Hexagonal RuNb2N3 from first principles

RuNb2N3 was derived from TaNb2N3 (P-62m; itself made from NbN by substitution) by replacing Ta by Ru.

Quantum ESPRESSO relaxed the cell in PBE, with GBRV 1.5 ultrasoft PBE pseudopotentials, cutoffs of 50 Ry for the orbitals and 400 Ry for the density, and Gaussian smearing of 0.1 eV. A copy was also relaxed with the machine-learned potential PET-OMAD-S, r2SCAN (VASP) and PBEsol (VASP).

Computing times, on virtual CPUs of a shared server
Method | k-points | One run
PBE (Quantum ESPRESSO) | 7×7×6 | 2.8 min on 4 CPUs
PBEsol (VASP) | 7×7×6 | not given
r2SCAN (VASP) | 7×7×6 | not given
PET-OMAD-S | n/a | under 1 s on 1 CPU
One run is the wall time to compute the 12-atom cell from scratch, at fixed geometry with those k-points, plus any analysis of its bands, orbitals and charges, which differs between methods.

A machine-learned potential finds that this structure, once disturbed, distorts and gains at least 178 meV per atom. The density of states is a broadened average over interpolated bands, and can be 20% or more from the value at the Fermi level itself.

Formation energy (eV/atom): PBE gives −0.379, PET-OMAD-S gives −0.549, PBEsol gives −0.479
Volume per atom (Å³): PBE gives 10.57, PET-OMAD-S gives 10.23, r2SCAN gives 10.66, PBEsol gives 10.40
Density of states within 0.4 eV of E_F (states/eV per atom): PBE gives 0.78, r2SCAN gives 0.69, PBEsol gives 0.75

It has no band gap in PBE, and the states at the Fermi level are mainly Ru d and Nb d.

At 0 K, PET-OMAD-S finds it unstable, with imaginary vibration at the zone centre (down to 235i cm⁻¹).

{"space_group": "P-62m (No. 189)", "abc_angstrom": [5.195, 5.195, 5.428], "angles": [90, 90, 120], "sites": [["N", "6i", 0, 0.6769, 0.245], ["Nb", "3f", 0, 0.3383, 0], ["Nb", "1b", 0, 0, 0.5], ["Ru", "2d", 0.3333, 0.6667, 0.5]]}